Computed properties of Ti3TaIn2C2 (P3m1)

The starting structure is a calculated one, made by putting other elements into a structure from the Materials Project or the Crystallography Open Database and relaxing it with the learned potential PET-OMat.

Method
Our DFT code relaxed the cell in r2SCAN, with our DFT code's soft PAW datasets, plane waves to 500 eV, Gaussian smearing of 0.1 eV. A copy was also relaxed with the hybrid HSE06 (our DFT code).

Computing times, on virtual CPUs of a shared AMD EPYC server
Method | k-points | One run
r2SCAN (our DFT code) | 15×15×3 | 93 s on 1 CPU
OFR2 (VASP) | 15×15×3 | not given
r2SCAN+D3(BJ)-ATM+SOC (our DFT code) | 15×15×3 | 1.9 min on 2 CPUs
HSE06 (our DFT code) | 12×12×3 | 48 s on 6 CPUs
One run is the wall time to compute the 8-atom cell from scratch, at fixed geometry with those k-points, plus any analysis of its bands, orbitals and charges, which differs between methods.

The formation energy's elemental references include diamond-cubic C. The resistivity is only the part that phonons cause in a perfect, ordered crystal, by the Boltzmann equation with harmonic phonons and no thermal expansion. In tests, half of 74 compounds measured 1.1 to 2 times r2SCAN's value, or 1.2 to 2.1 times PBEsol's, in part from their defects. A quarter measured more, carbides often several times as much, and a few about a third less than was computed. Spin-orbit coupling is left out, and can matter with Ta: in tests with Ta, W, Re, Ir and Pt, leaving it out put the resistivity 4 to 36% low. The mean over directions is the inverse of the mean conductivity, and is near a polycrystal's value. HSE06 tends to make a metal's bands too wide and its moments too large, so a GGA is often nearer to measurement.

Properties
Property | Method and value
Formation energy (eV/atom) | r2SCAN gives −0.765, HSE06 gives −0.771
Volume per atom (Å³) | r2SCAN gives 15.08, HSE06 gives 14.92
Resistivity from phonons at 300 K (mean over directions), in μΩ cm | r2SCAN gives 23.5

It has no band gap in r2SCAN, and the states at the Fermi level are mainly Ti d and Ta d. It has none in HSE06 either.

Stability
At 0 K, r2SCAN finds no imaginary vibration in a supercell of 400 atoms.

Structure
The crystal is trigonal (P3m1). Its primitive cell in fractional coordinates:
a, b, c = 3.125, 3.125, 14.262 Å; α, β, γ = 90°, 90°, 120°
C 0.6667 0.3333 0.4179
C 0.6667 0.3333 0.9229
Ti 0 0 0.0005
Ti 0 0 0.3399
Ti 0.3333 0.6667 0.4963
In 0 0 0.6644
In 0.3333 0.6667 0.1703
Ta 0.3333 0.6667 0.8358